Relaxed structures: WTiC2

Films of WTiC2 with (11-20) faces were cut to different thicknesses. Each has the bulk's composition, and bare surfaces. The in-plane lattice was held at the bulk's, and all atoms relaxed.

WTiC2 (P-6m2), relaxed in PBEsol:
{"group": "P-6m2", "cell": {"a": 3.579, "c": 4.233}, "sites": [["C", "1c", "1/3", "2/3", 0], ["C", "1f", "2/3", "1/3", 0.5], ["Ti", "1e", "2/3", "1/3", 0], ["W", "1d", "1/3", "2/3", 0.5]]}

The (11-20) surface of WTiC2 (P-6m2), 3.6 Å film, relaxed in PBEsol:
8
Lattice="4.2326 0 0 0 6.1989 0 0 0 14.7895" pbc="T T F"
C 2.36 0.796 5.935
W 0.243 0.776 6.238
C 0.243 2.302 7.434
Ti 2.36 2.324 7.409
C 0.243 5.402 7.356
Ti 2.36 5.424 7.381
W 0.243 3.876 8.551
C 2.36 3.896 8.854

The (11-20) surface of WTiC2 (P-6m2), 3.6 Å film, relaxed in r2SCAN:
8
Lattice="4.2593 0 0 0 6.2251 0 0 0 14.7895" pbc="T T F"
C 2.375 0.803 5.934
W 0.245 0.78 6.242
C 0.245 2.31 7.439
Ti 2.375 2.333 7.411
C 0.245 5.422 7.35
Ti 2.375 5.445 7.378
W 0.245 3.892 8.547
C 2.375 3.915 8.855

The (11-20) surface of WTiC2 (P-6m2), 5.4 Å film, relaxed in PBEsol:
12
Lattice="4.2326 0 0 0 6.1989 0 0 0 16.5789" pbc="T T F"
C 2.36 1.157 6.192
W 0.243 1.038 6.425
C 0.243 5.334 6.794
Ti 2.36 5.355 6.818
C 0.243 1.738 8.289
Ti 2.36 1.832 8.289
C 2.36 3.889 8.289
W 0.243 3.967 8.289
C 0.243 5.334 9.785
Ti 2.36 5.355 9.761
W 0.243 1.038 10.154
C 2.36 1.157 10.387

The (11-20) surface of WTiC2 (P-6m2), 5.4 Å film, relaxed in r2SCAN:
12
Lattice="4.2593 0 0 0 6.2251 0 0 0 16.5789" pbc="T T F"
C 2.375 1.158 6.187
W 0.245 1.034 6.422
C 0.245 5.354 6.779
Ti 2.375 5.377 6.812
C 0.245 1.752 8.289
Ti 2.375 1.846 8.289
C 2.375 3.91 8.289
W 0.245 3.998 8.289
C 0.245 5.354 9.8
Ti 2.375 5.377 9.767
W 0.245 1.034 10.157
C 2.375 1.158 10.392

The (11-20) surface of WTiC2 (P-6m2), 7.2 Å film, relaxed in PBEsol:
16
Lattice="4.2326 0 0 0 6.1989 0 0 0 18.3684" pbc="T T F"
C 2.36 1.122 6.23
W 0.243 0.983 6.513
C 0.243 5.253 6.75
Ti 2.36 5.285 6.724
C 0.243 1.995 8.225
Ti 2.36 2.017 8.191
W 0.243 4.072 8.359
C 2.36 4.068 8.357
W 0.243 0.973 10.009
C 2.36 0.968 10.011
C 0.243 5.095 10.143
Ti 2.36 5.117 10.177
C 0.243 2.154 11.619
Ti 2.36 2.185 11.644
W 0.243 4.083 11.856
C 2.36 4.221 12.138

The (11-20) surface of WTiC2 (P-6m2), 7.2 Å film, relaxed in r2SCAN:
16
Lattice="4.2593 0 0 0 6.2251 0 0 0 18.3684" pbc="T T F"
C 2.375 1.075 6.299
W 0.245 0.948 6.565
Ti 2.375 5.241 6.603
C 0.245 5.219 6.653
C 0.245 2.055 8.233
Ti 2.375 2.074 8.198
W 0.245 4.134 8.338
C 2.375 4.154 8.345
W 0.245 1.022 10.031
C 2.375 1.042 10.023
C 0.245 5.168 10.136
Ti 2.375 5.186 10.17
C 0.245 2.107 11.715
Ti 2.375 2.128 11.765
W 0.245 4.061 11.803
C 2.375 4.187 12.069
